Relaxed structures: PtSeTe

Biaxial strain was applied to PtSeTe in the (10-10) plane. Positive strain is tensile. The atoms and the rest of the lattice relaxed, so that the only stress is the imposed one.

PtSeTe (P3m1), -1.2% biaxial strain in the (10-10) plane, relaxed in rev-vdW-DF2 (VASP):
{"group": "Cm", "cell": {"a": 6.885, "b": 3.893, "c": 4.984, "beta": 90.64}, "sites": [["Pt", "2a", 0.1666, 0.5, 0.0088], ["Se", "2a", 0.0003, 0, 0.2622], ["Te", "2a", 0.3331, 0, 0.729]]}

PtSeTe (P3m1), -2.4% biaxial strain in the (10-10) plane, relaxed in rev-vdW-DF2 (VASP):
{"group": "Cm", "cell": {"a": 6.947, "b": 3.845, "c": 4.924, "beta": 91.24}, "sites": [["Pt", "2a", 0.1665, 0.5, 0.009], ["Se", "2a", 0.0003, 0, 0.2648], ["Te", "2a", 0.3332, 0, 0.7262]]}

PtSeTe (P3m1), -3.6% biaxial strain in the (10-10) plane, relaxed in rev-vdW-DF2 (VASP):
{"group": "Cm", "cell": {"a": 7.012, "b": 3.798, "c": 4.863, "beta": 91.79}, "sites": [["Pt", "2a", 0.1665, 0.5, 0.0092], ["Se", "2a", 0.4998, 0.5, 0.2673], ["Te", "2a", 0.3337, 0, 0.7235]]}

PtSeTe (P3m1), -3.6% biaxial strain in the (10-10) plane, other dimensions held, relaxed in rev-vdW-DF2 (VASP):
{"group": "Cm", "cell": {"a": 6.824, "b": 3.798, "c": 4.863, "beta": 90.0}, "sites": [["Pt", "2a", 0.1665, 0.5, 0.9904], ["Se", "2a", 0.4966, 0.5, 0.7292], ["Te", "2a", 0.3369, 0, 0.2804]]}
